Relaxed structures: AgGaS2

In AgGaS2, every Ag atom was replaced by Li, Na or Au. Each began in the structure of AgGaS2, and the atoms and the lattice relaxed within its symmetry.

NaGaS2 (I-42d), relaxed in r2SCAN:
{"group": "I-42d", "cell": {"a": 6.324, "c": 9.103}, "sites": [["Ga", "4b", 0, 0, 0.5], ["Na", "4a", 0, 0, 0], ["S", "8d", 0.1872, 0.75, 0.625]]}

AuGaS2 (I-42d), unstable to distortion according to a learned potential, relaxed in r2SCAN:
{"group": "I-42d", "cell": {"a": 5.652, "c": 10.594}, "sites": [["Au", "4a", 0, 0, 0], ["Ga", "4b", 0, 0, 0.5], ["S", "8d", 0.2179, 0.75, 0.625]]}

AuGaS2 (I-42d), unstable to distortion according to a learned potential, relaxed in r2SCAN+D4:
{"group": "I-42d", "cell": {"a": 5.631, "c": 10.541}, "sites": [["Au", "4a", 0, 0, 0], ["Ga", "4b", 0, 0, 0.5], ["S", "8d", 0.2182, 0.75, 0.625]]}

NaGaS2 (I-42d), held on the lattice of AgGaS2, relaxed in r2SCAN:
{"group": "I-42d", "cell": {"a": 5.756, "c": 10.392}, "sites": [["Ga", "4b", 0, 0, 0.5], ["Na", "4a", 0, 0, 0], ["S", "8d", 0.1983, 0.75, 0.625]]}

NaGaS2 (I-42d), held on the lattice of AgGaS2, relaxed in PBEsol:
{"group": "I-42d", "cell": {"a": 5.652, "c": 10.498}, "sites": [["Ga", "4b", 0, 0, 0.5], ["Na", "4a", 0, 0, 0], ["S", "8d", 0.2013, 0.75, 0.625]]}
